Relaxed structures: Sr2Au2Sb

One point defect at a time was put into Sr2Au2Sb: Sb vacancy; Sb-on-Au antisite; Au interstitial. The perfect cell has 30 atoms. Its lattice was held, and the atoms relaxed.

Sr2Au2Sb (C2/m), relaxed in r2SCAN:
{"group": "C2/m", "cell": {"a": 9.969, "b": 6.728, "c": 4.65, "beta": 117.81}, "sites": [["Au", "4g", 0, 0.2937, 0], ["Sb", "2c", 0, 0, 0.5], ["Sr", "4i", 0.21, 0.5, 0.7102]]}

Sr2Au2Sb (started in C2/m), relaxed in PBEsol (doubtful: it relaxed to a cell whose proportions differ from the given one's by over 8%):
{"group": "Immm", "cell": {"a": 4.549, "b": 6.59, "c": 8.874}, "sites": [["Au", "4g", 0, 0.291, 0], ["Sb", "2b", 0, 0.5, 0.5], ["Sr", "4i", 0, 0, 0.2917]]}

A neutral Sb vacancy in Sr2Au2Sb (C2/m), 30-atom cell, relaxed in r2SCAN:
{"group": "C2/m", "cell": {"a": 9.969, "b": 20.184, "c": 9.3, "beta": 117.81}, "sites": [["Au", "8j", 0.0014, 0.0963, 0.7622], ["Au", "8j", 0.0032, 0.2358, 0.2567], ["Au", "8j", 0.0053, 0.432, 0.7524], ["Sb", "2c", 0, 0, 0.5], ["Sb", "4g", 0, 0.3406, 0], ["Sb", "4h", 0, 0.342, 0.5], ["Sr", "4i", 0.2149, 0.5, 0.1066], ["Sr", "4i", 0.2157, 0.5, 0.6092], ["Sr", "8j", 0.209, 0.1708, 0.1055], ["Sr", "8j", 0.2106, 0.1645, 0.6047]]}

A neutral Sb vacancy in Sr2Au2Sb (C2/m), 30-atom cell, relaxed in PBEsol (doubtful: it relaxed to a cell whose proportions differ from the given one's by over 8%):
{"group": "C2/m", "cell": {"a": 9.972, "b": 19.769, "c": 9.099, "beta": 117.14}, "sites": [["Au", "8j", 0.0001, 0.0954, 0.2525], ["Au", "8j", 0.0007, 0.2362, 0.7525], ["Au", "8j", 0.0043, 0.4307, 0.2522], ["Sb", "2a", 0, 0, 0], ["Sb", "4g", 0, 0.3358, 0], ["Sb", "4h", 0, 0.3358, 0.5], ["Sr", "4i", 0.2114, 0.5, 0.1063], ["Sr", "4i", 0.2118, 0.5, 0.6051], ["Sr", "8j", 0.2075, 0.1695, 0.6044], ["Sr", "8j", 0.2092, 0.1653, 0.104]]}

A neutral Sb-on-Au antisite in Sr2Au2Sb (C2/m), 30-atom cell, relaxed in r2SCAN:
30
Lattice="9.3003 0 0 -4.6501 0 8.8176 -2.3251 -10.0921 -4.4088" pbc="T T T"
Sr 0.057 -6.703 -2.528
Sr 4.589 -6.707 -2.536
Sr -2.322 -10.025 -1.895
Au 0 -8.681 0
Au 4.65 -8.655 0
Sb -2.31 -6.633 0.016
Sb 2.31 -6.633 -0.016
Au 4.65 -4.799 0
Au 0 -4.721 0
Au 4.65 -2.084 0
Au 0 -1.96 0
Sb 2.449 -0.372 -0.014
Sb 6.852 -0.372 0.014
Sr 2.316 -3.369 1.816
Sr 2.322 -10.025 1.895
Sr -2.316 -3.374 1.902
Sr -0.057 -6.703 2.528
Sr 4.711 -6.707 2.536
Sr 4.646 -0.029 2.594
Au -2.325 -8.181 4.409
Sb 2.325 -7.845 4.409
Au -2.325 -5.354 4.409
Au 2.325 -5.155 4.409
Sb 0.054 -3.358 4.411
Sb 4.596 -3.358 4.407
Au -2.325 -1.351 4.409
Au 2.325 -1.362 4.409
Sr 0.004 -0.029 6.224
Sr -2.334 -3.374 6.916
Sr 2.334 -3.369 7.002

A neutral Sb-on-Au antisite in Sr2Au2Sb (C2/m), 30-atom cell, relaxed in PBEsol (doubtful: it relaxed to a cell whose proportions differ from the given one's by over 8%):
30
Lattice="9.0987 0 0 -4.5494 0 8.8741 -2.2747 -9.8845 -4.4371" pbc="T T T"
Sr 0.062 -6.569 -2.562
Sr 4.487 -6.573 -2.565
Sr -2.279 -9.835 -1.878
Au 0 -8.491 0
Au 4.549 -8.463 0
Sb -2.25 -6.553 -0.007
Sb 2.25 -6.553 0.007
Au 4.549 -4.735 0
Au 0 -4.641 0
Au 4.549 -2.032 0
Au 0 -1.893 0
Sb 2.401 -0.269 -0.002
Sb 6.697 -0.269 0.002
Sr 2.268 -3.302 1.827
Sr 2.279 -9.835 1.878
Sr -2.267 -3.297 1.871
Sr -0.062 -6.569 2.562
Sr 4.612 -6.573 2.565
Sr 4.551 -0.031 2.621
Au -2.275 -8.019 4.437
Sb 2.275 -7.742 4.437
Au -2.275 -5.219 4.437
Au 2.275 -5.051 4.437
Sb 0.019 -3.272 4.437
Sb 4.53 -3.272 4.437
Au 2.275 -1.352 4.437
Au -2.275 -1.343 4.437
Sr -0.002 -0.031 6.253
Sr -2.282 -3.297 7.004
Sr 2.282 -3.302 7.047

A neutral Au interstitial in Sr2Au2Sb (C2/m), 30-atom cell, relaxed in r2SCAN:
31
Lattice="9.3003 0 0 -4.6501 0 8.8176 -2.3251 -10.0921 -4.4088" pbc="T T T"
Sr 0.141 -6.595 -2.62
Sr 4.508 -6.613 -2.605
Sr 2.275 -10.044 -1.811
Sb -2.31 -7.403 -0.655
Au 4.597 -8.714 -0.072
Au 0.049 -8.78 -0.025
Sb 2.308 -6.913 0.018
Au 0.046 -2.003 0.014
Au 0.126 -4.786 0.089
Au 4.546 -4.731 0.096
Au 4.578 -1.907 0.059
Au -2.321 -5.62 1.297
Sr -2.288 -10.09 1.871
Sr 2.345 -3.375 1.925
Sr -2.378 -2.845 2.048
Sr 0.074 -0.202 2.512
Sr 0.125 -6.812 2.603
Sr 4.522 -6.812 2.58
Au -2.323 -5.309 4.162
Sb -4.627 -9.947 4.408
Au -2.339 -8.094 4.413
Sb -0.019 -9.929 4.464
Au 2.316 -5.312 4.451
Au 2.353 -1.441 4.532
Au 2.335 -8.095 4.552
Sb 0.052 -3.293 4.558
Sb 4.596 -3.308 4.583
Au -2.339 -1.328 4.644
Sr 4.623 -0.008 6.367
Sr -2.31 -3.427 6.994
Sr 2.312 -3.477 7.207

A neutral Au interstitial in Sr2Au2Sb (C2/m), 30-atom cell, relaxed in PBEsol (doubtful: it relaxed to a cell whose proportions differ from the given one's by over 8%):
31
Lattice="9.0987 0 0 -4.5494 0 8.8741 -2.2747 -9.8845 -4.4371" pbc="T T T"
Sb 0.008 -9.855 -4.412
Sb 4.539 -9.828 -4.385
Sr 0.202 -6.424 -2.658
Sr 4.352 -6.445 -2.659
Sr 2.239 -9.829 -1.813
Sb -2.265 -7.089 -0.835
Au 4.54 -8.486 -0.073
Au 0.013 -8.528 -0.048
Sb 2.272 -6.672 0.038
Au 0.036 -1.934 -0.006
Au 4.506 -1.873 0.013
Au 0.067 -4.693 0.141
Au 4.487 -4.663 0.149
Au -2.274 -5.732 1.414
Sr 2.252 -9.874 1.938
Sr -2.251 -9.829 1.865
Sr 2.292 -3.304 1.931
Sr -2.314 -2.891 1.992
Sr 0.046 -0.196 2.58
Sr 0.2 -6.707 2.681
Sr 4.35 -6.71 2.675
Au -2.274 -5.179 4.187
Au -2.286 -7.96 4.426
Au 2.272 -5.162 4.518
Sb 0.015 -3.217 4.567
Sb 4.534 -3.221 4.58
Au 2.297 -1.391 4.554
Au -2.294 -1.309 4.618
Au 2.283 -7.948 4.682
Sr -2.26 -3.312 7.068
Sr 2.262 -3.393 7.212
